Relaxed structures: YAsTe

Shear strain was applied to YAsTe between [001] and [100]. The strain is the decrease of the right angle between them, in hundredths of a radian. Indices refer to the conventional cell of the ordered crystal (Pnma). On the tetragonal axes of the simpler crystal in which As and Te aren't told apart, [001] is of the type <100> and [100] is of the type <001>. Only the atoms relaxed in the strained cells.

YAsTe (Pnma), relaxed in r2SCAN (VASP):
{"group": "Pnma", "cell": {"a": 18.398, "b": 4.052, "c": 4.13}, "sites": [["As", "4c", 0.0034, 0.25, 0.6961], ["Te", "4c", 0.1873, 0.75, 0.731], ["Y", "4c", 0.1294, 0.25, 0.2286]]}

YAsTe (Pnma), relaxed in PBEsol (VASP):
{"group": "Pnma", "cell": {"a": 17.992, "b": 4.009, "c": 4.013}, "sites": [["As", "4c", 0.0001, 0.25, 0.7424], ["Te", "4c", 0.1885, 0.75, 0.746], ["Y", "4c", 0.1273, 0.25, 0.2457]]}

YAsTe (Pnma), relaxed in LAK (VASP):
{"group": "Pnma", "cell": {"a": 18.698, "b": 4.099, "c": 4.207}, "sites": [["As", "4c", 0.004, 0.25, 0.6894], ["Te", "4c", 0.1874, 0.75, 0.733], ["Y", "4c", 0.1295, 0.25, 0.2306]]}

YAsTe (Pnma), +1.5% shear strain between [001] and [100], relaxed in r2SCAN (VASP) (doubtful: the cells may differ in a second way, such as a distortion that only some of them made, so their differences needn't come from the stated change):
{"group": "P2_1/m", "cell": {"a": 4.129, "b": 4.053, "c": 18.395, "beta": 90.86}, "sites": [["As", "2e", 0.1962, 0.25, 0.5033], ["As", "2e", 0.1967, 0.25, 0.0031], ["Te", "2e", 0.2448, 0.75, 0.1873], ["Te", "2e", 0.2453, 0.75, 0.6874], ["Y", "2e", 0.2622, 0.75, 0.3705], ["Y", "2e", 0.2628, 0.75, 0.8707]]}

YAsTe (Pnma), +1.5% shear strain between [001] and [100], relaxed in PBEsol (VASP):
{"group": "P2_1/m", "cell": {"a": 4.012, "b": 4.01, "c": 17.992, "beta": 90.86}, "sites": [["As", "2e", 0.2357, 0.25, 0.0002], ["As", "2e", 0.2363, 0.25, 0.5002], ["Te", "2e", 0.2503, 0.75, 0.1886], ["Te", "2e", 0.2507, 0.75, 0.6886], ["Y", "2e", 0.2533, 0.75, 0.3727], ["Y", "2e", 0.2537, 0.75, 0.8727]]}

YAsTe (Pnma), +3% shear strain between [001] and [100], relaxed in r2SCAN (VASP) (doubtful: the cells may differ in a second way, such as a distortion that only some of them made, so their differences needn't come from the stated change):
{"group": "P2_1/m", "cell": {"a": 4.13, "b": 4.053, "c": 18.396, "beta": 91.72}, "sites": [["As", "2e", 0.1959, 0.25, 0.0035], ["As", "2e", 0.1962, 0.25, 0.5034], ["Te", "2e", 0.2449, 0.75, 0.1872], ["Te", "2e", 0.2456, 0.75, 0.6872], ["Y", "2e", 0.2637, 0.75, 0.371], ["Y", "2e", 0.2644, 0.75, 0.8709]]}

YAsTe (Pnma), +3% shear strain between [001] and [100], relaxed in PBEsol (VASP):
{"group": "P2_1/m", "cell": {"a": 4.013, "b": 4.01, "c": 17.993, "beta": 91.72}, "sites": [["As", "2e", 0.2326, 0.25, 0.5003], ["As", "2e", 0.2328, 0.25, 0.0003], ["Te", "2e", 0.2527, 0.75, 0.1886], ["Te", "2e", 0.2527, 0.75, 0.6886], ["Y", "2e", 0.2539, 0.75, 0.3727], ["Y", "2e", 0.2539, 0.75, 0.8727]]}

YAsTe (Pnma), +4.5% shear strain between [001] and [100], relaxed in r2SCAN (VASP) (doubtful: the cells may differ in a second way, such as a distortion that only some of them made, so their differences needn't come from the stated change):
{"group": "P2_1/m", "cell": {"a": 4.13, "b": 4.053, "c": 9.199, "beta": 92.58}, "sites": [["As", "2e", 0.1956, 0.25, 0.0078], ["Te", "2e", 0.2455, 0.75, 0.3748], ["Y", "2e", 0.2651, 0.75, 0.7417]]}

YAsTe (Pnma), +4.5% shear strain between [001] and [100], relaxed in PBEsol (VASP):
{"group": "P2_1/m", "cell": {"a": 4.013, "b": 4.01, "c": 8.998, "beta": 92.58}, "sites": [["As", "2e", 0.2292, 0.25, 0.0009], ["Te", "2e", 0.2541, 0.75, 0.3773], ["Y", "2e", 0.2549, 0.75, 0.7453]]}

YAsTe (Pnma), +4.5% shear strain between [001] and [100], relaxed in LAK (VASP) (doubtful: the cells may differ in a second way, such as a distortion that only some of them made, so their differences needn't come from the stated change):
{"group": "P2_1/m", "cell": {"a": 4.21, "b": 4.1, "c": 9.348, "beta": 92.58}, "sites": [["As", "2e", 0.1889, 0.25, 0.0091], ["Te", "2e", 0.245, 0.75, 0.3752], ["Y", "2e", 0.265, 0.75, 0.7413]]}
